Computed properties of Ga3Al3AsSb5 (Cm)

The starting structure is that of GaAlSb2 (R3m), with 1/6 of the Sb replaced by As in one ordered arrangement.

Structure relaxed by LDA in our DFT code. Also run on that structure: the hybrid HSE06 (VASP) and r2SCAN (VASP). Relaxed separately: the machine-learned potential PET-OMat-S.

Computing times, on virtual CPUs of a shared Intel Xeon (Granite Rapids) server
Method | k-points | One run
LDA (our DFT code) | 6×4×3 | 3.8 min on 2 CPUs
r2SCAN (VASP) | 6×4×3 | not given
HSE06 (VASP) | 3×2×2 | not given
PET-OMat-S | n/a | under 1 s on 1 CPU
One run is the wall time to compute the 12-atom cell from scratch, at fixed geometry with those k-points, plus any analysis of its bands, orbitals and charges, which differs between methods.

The crystal is monoclinic (Cm). Its primitive cell in extended XYZ format, in Å:
12
Lattice="0 4.2555 0 2.4502 0 -6.9282 -11.0354 -2.1278 0.007" pbc="T T T"
Al -5.685 0 -4.627
Al 2.344 0 -6.844
Al -2.863 2.128 -2.306
Ga -1.502 0 -5.745
Ga -6.981 2.128 -1.14
Ga 1.191 2.128 -3.573
As 0.811 0 -4.894
Sb -3.214 0 -3.775
Sb -4.489 2.128 -0.252
Sb -6.182 2.128 -6.054
Sb -7.376 0 -2.615
Sb -0.4 2.128 -1.446

Property | Method and value
Band gap (eV) | LDA gives 0.00, HSE06 gives 0.67, r2SCAN gives 0.26
Formation energy (eV/atom) | LDA gives −0.152, PET-OMat-S gives −0.166
Volume per atom (Å³) | LDA gives 27.11, PET-OMat-S gives 29.09
Bulk modulus (GPa) | PET-OMat-S gives 48

It has no band gap in LDA.

At 0 K, PET-OMat-S finds no imaginary vibration in a supercell of 24 atoms.